Crystal record: Cs2HfBr4ClI (I4mm)

This crystal was modelled from Tl2HfBr5I (I4mm) by replacing Tl by Cs, then replacing 20% of the Br by Cl in an ordered pattern.

How was it computed?
Structure relaxed by r2SCAN in the program VASP. Also run on that structure: G0W0@HSE06 (VASP). Relaxed separately: PBEsol (VASP).

Computing times, on virtual CPUs of a shared Intel Xeon server
Method | k-points | One run
r2SCAN (VASP) | 4×4×4 | 3 min on 2 CPUs
PBEsol (VASP) | 4×4×4 | 1.8 min on 1 CPU
HSE06 (VASP) | 2×2×2 | 2.1 min on 8 CPUs
G0W0@HSE06 (VASP) | 2×2×2 | 22 min on 16 CPUs
evGW0@r2SCAN (VASP) | 2×2×2 | 13 min on 16 CPUs
One run is the wall time to compute the 9-atom cell from scratch, at fixed geometry with those k-points, plus any analysis of its bands, orbitals and charges, which differs between methods. Semilocal runs correct the energies, forces and stresses of HSE06 (VASP) for a coarse k-mesh, and a single run's time leaves them out.

The G0W0@HSE06 gap is rough, as its basis and k-mesh aren't fully converged. Spin-orbit coupling is left out of the properties listed below, though the crystal holds I. The formation energy's elemental references include the Br2 molecule and the I2 molecule.

What does the calculation predict?
Band gap (eV): r2SCAN gives 3.17, G0W0@HSE06 gives 5.38, PBEsol gives 2.68
Formation energy (eV/atom): r2SCAN gives −2.023, PBEsol gives −1.813
Volume per atom (Å³): r2SCAN gives 37.90, PBEsol gives 36.03
Bulk modulus (GPa): r2SCAN gives 11, PBEsol gives 10
Harmonic-mean hole mass (m_e): r2SCAN gives 0.93, PBEsol gives 0.79
Long-wavelength refractive index: PBEsol gives 1.88

In r2SCAN the gap is nearly direct; the valence edge is mainly I p and Br p; the conduction edge is mainly Hf d. The self-consistent evGW0@r2SCAN in the program VASP gives a band gap of 5.58 eV.

What is known of its stability?
At 0 K, PBEsol finds a vibration that is very soft or unstable.

Where are the atoms?
Tetragonal, I4mm (No. 107), with a = 7.856 Å, c = 11.055 Å
Cl 2a (0, 0, 0.9688)
Br 8c (0.235, 0.235, 0.1931)
I 2a (0, 0, 0.4483)
Hf 2a (0, 0, 0.1878)
Cs 4b (0, 1/2, 0.4425)

Hf has 4 Br at 2.61, 1 Cl at 2.42 and 1 I at 2.88 Å.